Cubic KBaHgSb from first principles

The starting structure is a calculated one from the Open Quantum Materials Database.

Method
VASP relaxed the cell in r2SCAN, with PBE PAW potentials (K_sv, Sb, Ba_sv_GW, Hg), a 520 eV cutoff, Gaussian smearing of 0.02 eV. That geometry also served for the hybrid HSE06 (VASP).

Computing times, on virtual CPUs of a shared Intel Xeon server
Method | k-points | One run
r2SCAN (VASP) | 6×6×6 | not given
MS2 (GPAW) | 6×6×6 | 2.8 min on 2 CPUs
HSE06 (VASP) | 3×3×3 | not given
One run is the wall time to compute the 4-atom cell from scratch, at fixed geometry with those k-points, plus any analysis of its bands, orbitals and charges, which differs between methods.

Spin-orbit coupling is left out of the properties listed below, though the crystal holds Hg and Sb. For the thermal conductivity, force constants were fitted to randomly displaced supercells, with k-meshes of their own, for the phonons' Boltzmann equation with three-phonon, four-phonon and isotope scattering. The crystal is perfect, ordered and at its 0 K volume, and conduction and scattering by electrons are left out. With r2SCAN or PBEsol, half of about 90 measured crystals came within a fifth and nine in ten within a factor of 2, not counting the softest and most anharmonic, for which no value is given. Heat that tunnels between modes is added, by Wigner's formula. Where no program gave Born charges under r2SCAN, PBEsol's were used, which in eleven tests changed a value by up to 4%. Where vibrations are sensitive to thermal motion, as here, PBEsol has typically come out a sixth too low. A random alloy can conduct several times less than an ordered one, and tens of times less if its masses differ widely.

Structure
data_KBaHgSb
_symmetry_space_group_name_H-M 'F-43m'
_symmetry_Int_Tables_number 216
_cell_length_a 8.319
_cell_length_b 8.319
_cell_length_c 8.319
_cell_angle_alpha 90
_cell_angle_beta 90
_cell_angle_gamma 90
loop_
_atom_site_label
_atom_site_fract_x
_atom_site_fract_y
_atom_site_fract_z
K1 0 0 0
Sb1 0.25 0.25 0.75
Ba1 0 0 0.5
Hg1 0.25 0.25 0.25

Stability
At 0 K, r2SCAN finds no imaginary vibration at the zone centre, though the machine-learned potential PET-MAD-S 1.6+D3(BJ) finds a vibration that is very soft or unstable.

Properties
Property | Method and value
Band gap (eV) | r2SCAN gives 1.11, HSE06 gives 1.26
Formation energy (eV/atom) | r2SCAN gives −0.819
Volume per atom (Å³) | r2SCAN gives 35.98
Mean lattice thermal conductivity at 300 K (W/(m K)) | r2SCAN gives 0.521

In r2SCAN the gap is indirect; the valence edge is mainly Sb p and Hg s; the conduction edge is mainly Hg p and Ba d. LDA in the program Quantum ESPRESSO disagrees on the volume per atom, giving 32.49 Å³. Local-orbital PBEsol in the program PySCF disagrees on the band gap, giving 0.73 eV.